Relaxed structures from a DFT study of interstitial Mn in ZnInGaO4 (R3m)

They can include metastable forms and reference structures, such as a clean host or a free molecule. Learned potentials proposed many of the starting structures, and made any amorphous part.

A periodic cell (Ga25In25MnO100Zn25, charge +3, atomic moments summing to 3.8 μB), relaxed in r2SCAN:
176
Lattice="-8.2766 -4.7785 8.5883 0 9.557 8.5883 -8.2766 4.7785 -8.5883" pbc="T T T"
Ga -9.926 3.837 -6.05
Ga -6.624 3.812 -6.06
Ga -8.297 6.662 -6.052
O -8.276 4.769 -6.042
O -6.614 3.804 -4.109
O -9.909 3.85 -4.054
O -8.3 6.635 -4.054
In -6.615 1.891 -3.055
In -3.316 1.906 -3.056
In -11.612 4.698 -3.111
In -4.955 4.765 -3.061
In -9.887 7.699 -3.142
In -13.276 1.884 -3.029
In -9.93 1.886 -3.036
In -8.24 4.743 -3.014
In -6.611 7.639 -3.028
In -8.28 10.538 -3.027
O -8.279 2.849 -1.975
O -11.605 2.851 -1.985
O -4.968 2.859 -1.991
O -6.616 5.726 -1.983
O -8.296 8.596 -1.987
O -10.018 5.71 -1.671
Zn -11.653 6.76 -0.963
Zn -11.621 2.822 -0.026
Zn -8.237 2.78 -0.023
Zn -4.942 2.849 -0.041
Zn -1.68 2.851 -0.029
Zn -6.519 5.759 -0.033
Zn -8.292 8.598 -0.019
Zn -6.635 11.464 0.007
Mn -9.825 5.525 0.252
O -9.937 1.934 0.544
O -8.157 4.738 0.524
O -11.643 4.856 0.482
O -10.033 7.602 0.493
O -6.643 7.64 0.546
O -13.276 1.914 0.556
O -6.581 1.905 0.568
O -3.316 1.903 0.593
O -4.949 4.74 0.572
O -8.315 10.505 0.556
O -9.9 5.652 2.24
O -11.605 2.886 2.443
O -13.301 5.712 2.417
O -8.312 8.582 2.45
O -11.606 8.65 2.417
Ga -11.591 -0.957 2.519
Ga -8.288 -0.96 2.524
Ga -4.984 -0.946 2.528
O -13.25 -0.003 2.506
O -9.937 0.01 2.494
O -6.635 -0.007 2.519
Ga -13.26 1.899 2.529
Ga -9.939 1.911 2.521
Ga -6.614 1.885 2.52
Ga -3.304 1.899 2.536
O -8.263 2.851 2.493
Ga -4.948 4.779 2.523
Ga -1.68 4.785 2.525
O -6.605 5.725 2.513
O -3.318 5.742 2.519
Ga -13.246 7.64 2.53
Ga -6.629 7.646 2.521
Ga -9.956 7.663 2.512
Ga -3.317 7.651 2.524
O -4.981 8.595 2.495
Ga -8.285 10.512 2.526
Ga -4.972 10.51 2.52
O -6.635 11.457 2.501
O -3.317 -0.006 2.595
O -14.93 2.831 2.566
O -4.957 2.856 2.62
O -1.661 2.867 2.601
Ga -14.978 4.736 2.579
Ga -8.194 4.726 2.591
Ga -11.65 4.759 2.556
Ga -11.596 10.589 2.58
O -9.923 11.498 2.584
O -11.577 4.812 4.449
O -9.97 7.578 4.418
O -11.588 -0.961 4.462
O -8.301 -0.966 4.472
O -5.017 -0.953 4.502
O -13.231 1.919 4.475
O -9.949 1.928 4.464
O -6.661 1.875 4.487
O -14.905 4.777 4.498
O -8.314 4.789 4.482
O -4.957 4.817 4.491
O -1.69 4.819 4.495
O -13.232 7.624 4.456
O -6.647 7.642 4.465
O -3.32 7.663 4.471
O -11.602 10.499 4.497
O -8.284 10.48 4.474
O -4.969 10.507 4.464
O -3.279 1.883 4.554
In -5.028 2.894 5.397
In -8.299 -2.879 5.535
In -9.951 -0.01 5.535
In -8.289 8.586 5.546
In -4.975 8.61 5.536
In -1.662 8.615 5.53
In -6.665 -0.023 5.551
In -11.594 2.862 5.563
In -8.308 2.859 5.574
In -13.252 5.738 5.584
In -9.948 5.732 5.619
In -6.638 5.753 5.569
In -3.321 5.777 5.554
In -14.909 8.596 5.561
In -11.602 8.584 5.568
O -9.944 -1.918 6.604
O -6.64 -1.915 6.612
O -11.593 0.948 6.607
O -8.287 0.945 6.612
O -13.239 3.825 6.61
O -9.95 3.816 6.623
O -6.623 3.817 6.579
O -14.907 6.692 6.621
O -11.601 6.688 6.625
O -8.29 6.695 6.619
O -4.971 6.693 6.613
O -1.667 6.698 6.609
O -13.258 9.54 6.615
O -9.942 9.527 6.6
O -6.63 9.547 6.605
O -3.318 9.556 6.604
O -4.893 1.01 6.681
O -3.312 3.74 6.674
Zn -6.683 -1.994 8.569
Zn -11.594 0.954 8.571
Zn -8.375 0.953 8.574
Zn -13.244 3.828 8.588
Zn -9.941 3.819 8.604
Zn -6.629 3.827 8.553
Zn -11.599 6.692 8.606
Zn -8.284 6.694 8.601
Zn -5.017 6.767 8.573
Zn -1.614 6.773 8.561
Zn -13.26 9.536 8.588
Zn -9.939 9.55 8.58
Zn -6.626 9.553 8.567
Zn -3.313 9.565 8.559
Zn -5.252 0.843 8.716
Zn -3.323 4.116 8.75
O -4.896 2.825 9.055
O -11.598 2.856 9.143
O -8.265 2.851 9.134
O -13.259 5.732 9.14
O -9.936 5.732 9.136
O -6.608 5.728 9.134
O -11.595 8.611 9.139
O -8.278 8.61 9.142
O -8.331 -2.889 9.169
O -6.798 -0.106 9.189
O -9.975 -0.034 9.161
O -3.31 5.936 9.191
O -14.92 8.599 9.15
O -4.964 8.644 9.162
O -1.666 8.641 9.171
O -6.599 3.806 11.035
O -8.313 0.959 11.127
Ga -8.278 2.868 11.112
O -9.931 3.818 11.079
Ga -9.937 5.733 11.106
Ga -6.627 5.73 11.112
O -11.594 6.688 11.076
O -8.276 6.685 11.078
O -4.991 6.712 11.131
O -9.942 5.734 13.049
O -8.268 2.878 13.058
O -6.637 5.708 13.06
O -8.291 4.778 15.198
Zn -8.283 4.776 17.157

A periodic cell (Ga25In25MnO100Zn25, charge +2, atomic moments summing to 4.8 μB), relaxed in r2SCAN:
176
Lattice="-8.2766 -4.7785 8.5883 0 9.557 8.5883 -8.2766 4.7785 -8.5883" pbc="T T T"
Ga -9.934 3.822 -6.067
Ga -6.62 3.826 -6.066
O -8.295 4.769 -6.128
Ga -8.274 6.691 -6.066
O -9.952 3.814 -4.138
O -6.633 3.836 -4.118
O -8.271 6.677 -4.117
In -4.963 4.794 -3.059
In -6.607 7.643 -3.056
In -13.232 1.919 -3.016
In -9.935 1.919 -3.018
In -6.624 1.935 -3.026
In -3.307 1.943 -3.026
In -11.583 4.775 -3.015
In -8.275 4.781 -3.038
In -9.914 7.636 -3.031
In -8.251 10.504 -3.024
O -11.583 2.87 -1.969
O -8.281 2.877 -1.978
O -4.962 2.882 -1.979
O -9.925 5.73 -1.978
O -6.614 5.739 -1.985
O -8.265 8.601 -1.979
Zn -13.238 0.003 -0.005
Zn -9.931 0.002 -0.003
Zn -14.893 2.87 -0.002
Zn -11.583 2.87 0.006
Zn -8.275 2.871 -0.004
Zn -5.013 2.947 -0.022
Zn -13.239 5.737 0
Zn -9.928 5.736 -0.004
Zn -6.62 5.736 -0.023
Zn -8.233 8.524 -0.019
Zn -3.303 0.296 0.158
Zn -9.68 11.327 0.151
O -13.243 1.911 0.547
O -9.924 1.91 0.549
O -6.603 1.909 0.545
O -11.583 4.788 0.548
O -9.928 7.666 0.545
O -3.309 2.116 0.594
O -8.268 4.785 0.552
O -4.955 4.823 0.569
O -6.578 7.634 0.568
O -8.104 10.416 0.594
O -6.593 -0.012 2.446
O -3.307 0.049 2.412
O -9.89 11.449 2.418
Ga -8.271 -0.954 2.522
Ga -4.955 -0.958 2.524
Ga -11.584 -0.95 2.523
O -13.244 0 2.497
O -9.922 0 2.497
Ga -13.239 1.913 2.516
Ga -9.928 1.913 2.517
Ga -6.618 1.911 2.522
O -14.898 2.866 2.494
O -11.583 2.87 2.488
O -8.268 2.866 2.497
O -4.98 2.89 2.542
O -1.635 2.891 2.545
Ga -14.89 4.779 2.524
Ga -11.583 4.781 2.517
Ga -8.276 4.779 2.524
Ga -4.975 4.791 2.525
Ga -1.638 4.792 2.523
O -13.237 5.742 2.493
O -9.928 5.742 2.497
O -6.625 5.733 2.519
Ga -13.238 7.649 2.522
Ga -9.932 7.648 2.523
Ga -6.616 7.632 2.524
Ga -3.307 7.647 2.523
O -11.584 8.63 2.457
O -8.265 8.578 2.534
Ga -11.584 10.522 2.521
Ga -4.947 10.522 2.523
O -6.593 11.474 2.534
Ga -3.307 1.983 2.575
O -3.306 5.736 2.581
O -4.963 8.604 2.581
Ga -8.216 10.481 2.576
O -11.585 10.543 4.449
O -4.939 -0.965 4.451
O -11.583 -0.94 4.473
O -8.254 -0.941 4.469
O -13.236 1.918 4.461
O -9.93 1.916 4.463
O -6.618 1.892 4.47
O -3.307 1.909 4.493
O -14.886 4.778 4.473
O -11.584 4.779 4.462
O -8.283 4.776 4.474
O -5.001 4.783 4.492
O -1.613 4.785 4.491
O -6.639 7.616 4.491
O -3.308 7.65 4.511
O -13.223 7.656 4.471
O -9.946 7.657 4.47
O -8.277 10.518 4.493
O -4.944 10.551 4.49
In -3.307 5.677 5.43
In -5.017 8.636 5.425
In -1.598 8.635 5.43
In -9.926 0.014 5.53
In -11.584 2.871 5.535
In -8.281 2.863 5.53
In -13.228 5.733 5.533
In -9.94 5.733 5.531
In -8.265 -2.845 5.556
In -6.612 0 5.556
In -4.976 2.855 5.557
In -6.642 5.724 5.563
In -14.875 8.6 5.557
In -11.584 8.609 5.55
In -8.294 8.6 5.563
O -9.925 -1.899 6.607
O -6.61 -1.904 6.612
O -11.582 0.962 6.598
O -8.274 0.959 6.605
O -4.963 0.95 6.613
O -13.235 3.826 6.6
O -9.93 3.825 6.6
O -6.625 3.819 6.609
O -3.307 3.833 6.589
O -14.887 6.691 6.61
O -11.584 6.692 6.605
O -8.283 6.688 6.611
O -13.231 9.564 6.61
O -9.939 9.564 6.612
O -6.612 9.556 6.592
O -4.913 6.722 6.676
O -1.709 6.727 6.68
O -3.306 9.504 6.676
Mn -3.318 7.657 7.672
Zn -9.882 -1.831 8.563
Zn -11.584 0.972 8.555
Zn -8.272 0.956 8.568
Zn -6.665 3.743 8.564
Zn -13.226 3.817 8.557
Zn -9.942 3.818 8.556
Zn -3.31 3.832 8.559
Zn -14.807 6.695 8.569
Zn -11.586 6.694 8.566
Zn -8.368 6.692 8.567
Zn -6.611 9.553 8.566
Zn -5.216 6.542 8.745
O -8.293 -2.869 9.134
O -6.623 0.005 9.14
O -4.97 2.889 9.135
O -3.31 5.816 9.073
O -14.908 8.593 9.133
O -11.585 8.598 9.141
O -8.263 8.588 9.134
O -4.888 8.561 9.068
O -1.718 8.567 9.073
O -9.936 0.043 9.156
O -11.584 2.869 9.166
O -8.315 2.854 9.158
O -6.794 5.634 9.182
O -13.207 5.71 9.156
O -9.965 5.708 9.159
O -5.004 6.67 11.001
O -8.265 0.953 11.103
Ga -8.277 2.852 11.113
O -6.628 3.799 11.132
Ga -9.945 5.741 11.114
O -11.584 6.7 11.107
O -8.3 6.695 11.129
O -9.928 3.825 11.17
Ga -6.678 5.701 11.163
O -8.256 2.836 13.08
O -6.613 5.74 13.08
O -9.949 5.771 13.08
O -8.278 4.78 15.177
Zn -8.277 4.78 17.146

A periodic cell (Ga25In25MnO100Zn25, charge +4, atomic moments summing to 2.9 μB), relaxed in r2SCAN:
176
Lattice="-8.2766 -4.7785 8.5883 0 9.557 8.5883 -8.2766 4.7785 -8.5883" pbc="T T T"
Ga -9.92 3.849 -6.056
Ga -6.621 3.825 -6.065
Ga -8.289 6.672 -6.055
O -8.274 4.781 -6.034
O -6.601 3.813 -4.117
O -9.898 3.861 -4.051
O -8.29 6.647 -4.05
In -6.602 1.898 -3.072
In -3.308 1.914 -3.065
In -11.618 4.693 -3.148
In -4.942 4.774 -3.074
In -9.87 7.722 -3.148
In -13.273 1.89 -3.036
In -9.921 1.893 -3.041
In -8.221 4.75 -3.026
In -6.598 7.651 -3.039
In -8.271 10.555 -3.035
O -11.598 2.874 -1.989
O -8.264 2.856 -1.988
O -4.959 2.867 -2.003
O -6.601 5.734 -1.99
O -8.286 8.611 -1.986
O -9.974 5.756 -1.629
Zn -11.69 6.753 -1.051
Zn -4.931 2.851 -0.063
Zn -13.26 0.003 0.005
Zn -3.306 0.026 -0.038
Zn -11.597 2.819 -0.034
Zn -8.236 2.76 -0.045
Zn -6.505 5.758 -0.047
Zn -8.235 8.635 -0.03
Zn -6.63 11.485 0.006
Mn -9.809 5.661 0.258
O -9.928 1.94 0.535
O -8.26 4.781 0.45
O -11.515 4.964 0.453
O -10.048 7.484 0.454
O -6.637 7.632 0.537
O -13.261 1.947 0.55
O -6.575 1.925 0.566
O -3.31 1.919 0.595
O -4.952 4.737 0.567
O -8.315 10.514 0.55
O -9.876 5.7 2.265
O -11.594 2.932 2.397
O -13.268 5.708 2.386
O -11.575 8.64 2.38
O -8.334 8.577 2.396
Ga -8.284 -0.951 2.518
Ga -11.589 -0.948 2.514
Ga -4.983 -0.938 2.521
O -13.247 0.017 2.498
O -9.934 0.027 2.484
O -6.63 0.01 2.512
Ga -13.251 1.918 2.524
Ga -9.935 1.927 2.515
Ga -6.614 1.902 2.514
Ga -3.296 1.907 2.533
O -8.261 2.892 2.45
Ga -4.949 4.782 2.515
Ga -1.676 4.789 2.522
O -6.629 5.714 2.458
O -3.319 5.741 2.512
Ga -13.238 7.644 2.531
Ga -6.632 7.645 2.516
Ga -3.316 7.652 2.519
O -4.986 8.594 2.485
Ga -8.285 10.52 2.524
Ga -4.972 10.513 2.515
O -6.636 11.466 2.497
O -3.312 0.004 2.608
O -14.924 2.84 2.572
O -1.655 2.872 2.609
Ga -14.964 4.742 2.577
Ga -8.207 4.743 2.643
Ga -11.622 4.787 2.599
Ga -9.955 7.673 2.598
Ga -11.585 10.595 2.576
O -9.918 11.51 2.571
O -4.949 2.861 2.659
O -13.207 7.629 4.449
O -11.581 -0.953 4.452
O -8.302 -0.961 4.46
O -5.025 -0.953 4.49
O -13.206 1.939 4.466
O -6.681 1.885 4.479
O -9.943 1.953 4.451
O -14.885 4.796 4.494
O -11.556 4.832 4.474
O -8.312 4.802 4.516
O -4.968 4.847 4.482
O -1.684 4.834 4.492
O -9.96 7.596 4.473
O -6.659 7.641 4.452
O -3.316 7.674 4.462
O -11.593 10.497 4.492
O -8.279 10.472 4.466
O -4.963 10.511 4.453
O -3.268 1.891 4.571
In -5.037 2.911 5.348
In -8.295 -2.872 5.526
In -9.946 -0.002 5.523
In -6.673 -0.02 5.539
In -3.316 5.794 5.543
In -4.968 8.62 5.525
In -1.657 8.625 5.527
In -11.583 2.871 5.579
In -8.307 2.864 5.597
In -13.244 5.752 5.602
In -6.63 5.767 5.596
In -14.901 8.606 5.553
In -11.601 8.599 5.602
In -8.275 8.6 5.579
In -9.94 5.741 5.674
O -9.937 -1.908 6.595
O -6.638 -1.91 6.6
O -8.288 0.946 6.611
O -11.582 0.953 6.603
O -13.234 3.833 6.611
O -9.944 3.817 6.643
O -6.606 3.817 6.577
O -14.9 6.709 6.619
O -11.601 6.701 6.646
O -8.275 6.707 6.643
O -4.961 6.71 6.613
O -1.661 6.71 6.601
O -9.934 9.549 6.61
O -13.258 9.555 6.618
O -6.614 9.56 6.603
O -3.313 9.567 6.597
O -4.904 0.993 6.67
O -3.308 3.756 6.674
Zn -9.943 -1.92 8.549
Zn -6.68 -1.989 8.552
Zn -8.369 0.949 8.571
Zn -11.586 0.953 8.566
Zn -13.229 3.836 8.59
Zn -9.935 3.819 8.625
Zn -6.641 3.837 8.551
Zn -11.598 6.698 8.627
Zn -8.273 6.698 8.624
Zn -5.005 6.778 8.574
Zn -1.615 6.784 8.553
Zn -9.936 9.547 8.589
Zn -6.617 9.56 8.566
Zn -5.255 0.877 8.718
Zn -3.396 4.117 8.721
O -4.904 2.831 9.048
O -8.257 2.846 9.133
O -11.597 2.852 9.14
O -13.264 5.736 9.138
O -9.931 5.736 9.134
O -6.591 5.731 9.132
O -14.918 8.615 9.15
O -11.598 8.623 9.137
O -8.268 8.622 9.14
O -8.32 -2.881 9.168
O -6.776 -0.101 9.185
O -9.967 -0.031 9.16
O -3.297 5.924 9.185
O -4.953 8.655 9.16
O -1.664 8.651 9.168
O -6.588 3.806 11.031
O -8.303 0.957 11.125
Ga -8.273 2.868 11.11
O -9.927 3.819 11.067
Ga -9.933 5.737 11.103
Ga -6.619 5.734 11.11
O -11.592 6.695 11.065
O -8.269 6.691 11.066
O -4.978 6.717 11.121
O -9.937 5.74 13.04
O -8.26 2.889 13.052
O -6.629 5.713 13.051
O -8.284 4.786 15.189
Zn -8.282 4.783 17.146

A periodic cell (Ga9In9MnO36Zn9, charge +3, atomic moments summing to 3.8 μB), relaxed in r2SCAN:
64
Lattice="-4.966 -8.6013 0 4.966 -8.6013 0 -1.6553 -4.7785 8.5883" pbc="T T T"
Zn -3.098 -5.836 0.127
Zn 3.107 -5.804 0.177
Mn 0.148 -11.235 0.254
O 0.008 -15.152 0.482
O -1.559 -12.418 0.486
O 1.659 -12.436 0.495
O -3.311 -9.492 0.536
O -0.023 -9.406 0.545
O 3.321 -9.5 0.558
O -1.516 -6.699 0.621
O 1.528 -6.703 0.614
O 0.027 -3.771 0.551
O 0.07 -11.358 2.242
O -1.66 -14.298 2.437
O -3.253 -11.416 2.442
O 0.017 -17.112 2.487
Ga 0.012 -15.221 2.54
O 1.685 -14.298 2.455
Ga -1.637 -12.382 2.511
Ga 1.713 -12.4 2.547
O 3.325 -11.411 2.519
Ga -3.296 -9.499 2.503
Ga 3.335 -9.486 2.52
Ga 0.045 -3.756 2.505
Ga 0.002 -9.435 2.587
O -1.646 -8.552 2.555
O 1.666 -8.551 2.562
Ga -1.605 -6.649 2.585
Ga 1.639 -6.643 2.584
O 0.026 -5.658 2.614
O -1.57 -12.352 4.421
O -1.631 -18.05 4.509
O -3.229 -15.222 4.527
O -0.015 -15.2 4.497
O 1.605 -12.356 4.452
O -4.905 -12.34 4.46
O 0.007 -9.566 4.49
O -3.3 -9.528 4.464
O -1.649 -6.625 4.504
In 3.33 -11.457 5.387
In 0.078 -17.112 5.463
In -3.276 -11.408 5.512
In 1.616 -8.524 5.457
In 1.678 -14.272 5.585
In -1.624 -14.237 5.575
In 0.014 -11.414 5.607
In -1.648 -8.54 5.554
In 0.013 -5.662 5.556
O -3.283 -13.294 6.585
O 0.019 -13.315 6.629
O -1.655 -10.454 6.596
O -3.306 -7.591 6.605
O 0.037 -7.596 6.59
O -1.644 -4.674 6.58
O -5.047 -10.397 6.668
O 1.742 -10.404 6.66
O -1.578 -16.242 6.903
Zn -1.67 -18.184 7.606
Zn -1.65 -21.904 8.55
Zn -3.352 -13.318 8.537
Zn -1.656 -10.425 8.545
Zn -4.93 -16.186 8.556
Zn 0.036 -13.329 8.583
Zn -3.249 -7.575 8.557

A periodic cell (Ga9In9MnO36Zn9, charge +5, net moment 2 μB), relaxed in HSE06:
64
Lattice="-4.966 -8.6013 0 4.966 -8.6013 0 -1.6553 -4.7785 8.5883" pbc="T T T"
Zn 0.157 -5.751 0.012
Zn 1.725 -3.034 0.013
Zn 1.641 -14.094 0.129
Zn 4.725 -8.75 0.129
Mn -1.581 -8.671 0.223
O 0.156 -15.409 0.428
O -0.135 -9.505 0.356
O -3.063 -9.493 0.456
O -1.608 -6.976 0.46
O -1.583 -12.521 0.554
O 1.686 -12.295 0.621
O 3.19 -9.69 0.621
O 1.751 -6.746 0.555
O 0.019 -3.862 0.587
O 0.075 -17.315 2.326
O 1.768 -14.384 2.326
O -1.581 -8.672 2.307
O -3.255 -11.486 2.437
O 0.02 -5.812 2.44
Ga 0.101 -15.376 2.501
O -1.543 -14.427 2.485
Ga -1.592 -12.497 2.519
O 0.016 -11.443 2.477
O 1.618 -8.669 2.479
Ga 1.726 -6.749 2.52
Ga 0.054 -3.88 2.54
Ga 1.679 -12.431 2.558
Ga 3.306 -9.614 2.559
O 3.37 -11.529 2.706
Ga -3.27 -9.625 2.653
Ga -1.599 -6.732 2.652
Ga 0.046 -9.611 2.774
O 0.135 -15.397 4.412
O -1.58 -18.106 4.467
O -3.248 -15.306 4.495
O 1.625 -12.555 4.466
O -4.845 -12.52 4.545
O -1.635 -12.51 4.495
O -3.236 -9.569 4.514
O -1.631 -6.791 4.513
O 0.005 -9.588 4.612
In 3.288 -11.482 5.238
In -1.52 -14.44 5.423
In -3.196 -11.475 5.493
In 0.039 -5.87 5.491
In 0.058 -17.235 5.576
In 1.689 -14.41 5.574
In 0.041 -11.543 5.625
In 1.717 -8.639 5.626
In -1.608 -8.655 5.713
O 1.768 -10.604 6.54
O -1.586 -16.255 6.592
O 0.02 -13.475 6.591
O -3.279 -7.69 6.621
O -4.892 -10.591 6.662
O -1.626 -10.597 6.656
O 0.065 -7.667 6.657
O -1.574 -4.843 6.66
O -3.445 -13.328 6.994
Zn -5.165 -12.337 7.46
Zn -3.225 -19.191 8.513
Zn -1.66 -16.321 8.539
Zn 0.038 -13.381 8.538
Zn -3.251 -7.708 8.553

A periodic cell (Ga9In9MnO36Zn9, charge +4, net moment 3 μB), relaxed in HSE06:
64
Lattice="-4.966 -8.6013 0 4.966 -8.6013 0 -1.6553 -4.7785 8.5883" pbc="T T T"
Zn 1.633 -14.141 0.141
Zn 4.766 -8.73 0.139
Mn -1.508 -8.733 0.275
O 0.107 -15.382 0.458
O -1.602 -12.471 0.549
O 0.035 -9.574 0.498
O -3.197 -9.425 0.467
O -1.718 -6.935 0.465
O 1.708 -12.335 0.614
O 3.235 -9.688 0.619
O 1.712 -6.748 0.551
O 0.03 -3.872 0.566
O -1.569 -8.691 2.276
O 0.036 -17.275 2.401
O 1.723 -14.375 2.386
O -3.267 -11.475 2.449
O 0.004 -5.814 2.443
Ga 0.054 -15.348 2.52
O -1.582 -14.399 2.46
Ga -1.604 -12.483 2.516
O 0.035 -11.492 2.514
O 1.675 -8.652 2.534
Ga 1.714 -6.741 2.517
Ga 0.051 -3.882 2.521
Ga 1.696 -12.443 2.567
Ga -3.301 -9.603 2.588
Ga 3.323 -9.619 2.572
Ga -1.629 -6.73 2.587
O 3.376 -11.532 2.679
Ga 0.096 -9.634 2.675
O 0.079 -15.361 4.438
O -1.578 -18.15 4.493
O -3.244 -15.301 4.493
O -4.84 -12.526 4.52
O -1.634 -12.512 4.492
O 1.661 -12.536 4.485
O -3.247 -9.557 4.474
O 0.008 -9.59 4.544
O -1.645 -6.791 4.47
In 3.306 -11.494 5.338
In -1.568 -14.411 5.523
In -3.203 -11.471 5.453
In 0.034 -5.868 5.458
In 0.049 -17.229 5.557
In 1.682 -14.405 5.552
In 0.041 -11.53 5.595
In 1.708 -8.643 5.595
In -1.608 -8.657 5.654
O -1.594 -16.28 6.602
O 0.041 -13.451 6.595
O -4.902 -10.65 6.649
O -1.638 -10.586 6.627
O 1.728 -10.58 6.561
O -3.276 -7.69 6.605
O 0.048 -7.668 6.625
O -1.532 -4.801 6.641
O -3.311 -13.423 6.975
Zn -5.018 -12.421 7.52
Zn 0.068 -13.394 8.543
Zn 1.706 -10.563 8.538
Zn -3.247 -7.708 8.549
Zn -1.63 -16.319 8.553
Zn -1.568 -10.564 8.585
Zn 0.053 -7.735 8.583

A periodic cell (Ga9In9MnO36Zn9, charge +3, net moment 4 μB), relaxed in HSE06:
64
Lattice="-4.966 -8.6013 0 4.966 -8.6013 0 -1.6553 -4.7785 8.5883" pbc="T T T"
Zn 4.782 -8.741 0.125
Zn 1.7 -14.135 0.174
Mn -1.522 -8.85 0.265
O 0.123 -15.377 0.457
O -1.611 -12.457 0.549
O -3.31 -9.542 0.488
O -1.697 -6.781 0.499
O 1.704 -6.729 0.548
O 1.715 -12.323 0.623
O 3.24 -9.677 0.621
O 0.129 -9.614 0.559
O 0.024 -3.879 0.568
O -1.592 -8.717 2.253
O 0.022 -17.256 2.433
O 1.694 -14.357 2.436
Ga 0.052 -15.342 2.529
O -1.579 -14.396 2.453
Ga -1.608 -12.486 2.518
O -3.269 -11.505 2.502
O 0.032 -11.515 2.545
Ga -3.319 -9.621 2.547
Ga -1.628 -6.723 2.507
Ga 1.717 -6.732 2.516
O 0.028 -5.806 2.495
Ga 0.049 -3.889 2.522
Ga 1.696 -12.438 2.577
Ga 0.107 -9.637 2.614
Ga 3.328 -9.612 2.573
O 1.698 -8.635 2.569
O 3.376 -11.525 2.672
O -1.646 -6.788 4.429
O -1.576 -18.159 4.502
O 0.063 -15.353 4.457
O -3.231 -15.298 4.497
O -4.856 -12.516 4.519
O -1.63 -12.523 4.498
O 1.674 -12.52 4.499
O -3.26 -9.556 4.451
O 0.014 -9.593 4.503
In -3.21 -11.474 5.433
In 3.316 -11.493 5.376
In 1.691 -14.402 5.535
In 0.035 -5.859 5.452
In 0.051 -17.229 5.559
In -1.579 -14.405 5.558
In 0.04 -11.522 5.581
In -1.61 -8.656 5.601
In 1.703 -8.642 5.572
O -1.598 -16.289 6.608
O 0.052 -13.442 6.596
O -4.898 -10.647 6.64
O -1.637 -10.578 6.595
O 1.718 -10.567 6.565
O -3.265 -7.685 6.599
O 0.037 -7.684 6.595
O -1.518 -4.784 6.641
O -3.343 -13.459 6.923
Zn -4.97 -12.402 7.57
Zn -3.255 -19.157 8.544
Zn 0.06 -13.382 8.55
Zn -1.622 -16.308 8.567
Zn -1.622 -10.582 8.571
Zn -3.241 -7.697 8.55
Zn 0.027 -7.732 8.562

A periodic cell (Ga9In9MnO36Zn9, charge +2, net moment 5 μB), relaxed in HSE06:
64
Lattice="-4.966 -8.6013 0 4.966 -8.6013 0 -1.6553 -4.7785 8.5883" pbc="T T T"
Zn -1.438 -2.992 0.143
Zn -0.211 -11.6 0.161
Zn 1.663 -8.352 0.163
O 1.659 -12.362 0.49
O -3.319 -9.557 0.538
O 0.077 -9.602 0.472
O 3.259 -9.591 0.491
O -1.66 -6.682 0.537
O -0.002 -15.29 0.554
O -1.775 -12.501 0.615
O 1.662 -6.546 0.614
O 0.117 -3.891 0.622
O -0.018 -11.48 2.429
O -1.624 -8.618 2.43
O 1.658 -8.578 2.429
O -0.011 -17.215 2.511
Ga 0.005 -15.293 2.507
O 1.662 -14.317 2.51
Ga 1.658 -12.413 2.508
O 3.333 -11.48 2.45
Ga -3.297 -9.557 2.501
Ga 0.012 -9.563 2.526
Ga 3.303 -9.563 2.508
Ga -1.648 -6.7 2.501
O -1.645 -14.34 2.619
Ga -1.687 -12.433 2.575
O -3.306 -11.453 2.568
Ga 1.648 -6.656 2.575
O -0.01 -5.744 2.568
Ga 0.035 -3.842 2.59
O -1.698 -18.164 4.453
O -3.328 -15.333 4.501
O 0.017 -15.299 4.483
O -4.969 -12.422 4.507
O -1.627 -12.387 4.501
O 1.64 -12.383 4.453
O 0.017 -9.566 4.456
O -3.271 -9.536 4.463
O -1.653 -6.733 4.463
In 0.001 -17.259 5.4
In -1.7 -14.308 5.412
In 1.707 -14.306 5.401
In -1.644 -8.606 5.54
In -3.31 -11.459 5.562
In 0.006 -11.454 5.56
In 3.31 -11.467 5.555
In 1.646 -8.612 5.559
In -0.008 -5.737 5.561
O -1.6 -16.223 6.647
O -3.298 -13.385 6.578
O 0.009 -13.437 6.647
O -4.973 -10.486 6.572
O -1.65 -10.5 6.598
O 1.656 -10.511 6.599
O -0.007 -7.654 6.598
O -1.68 -4.783 6.573
O -3.368 -7.61 6.659
Mn -0.008 -15.285 7.608
Zn -4.964 -10.505 8.543
Zn -1.661 -4.784 8.543
Zn -3.299 -13.387 8.556
Zn -1.676 -10.518 8.559
Zn 1.678 -10.525 8.553
Zn -0.005 -7.625 8.559
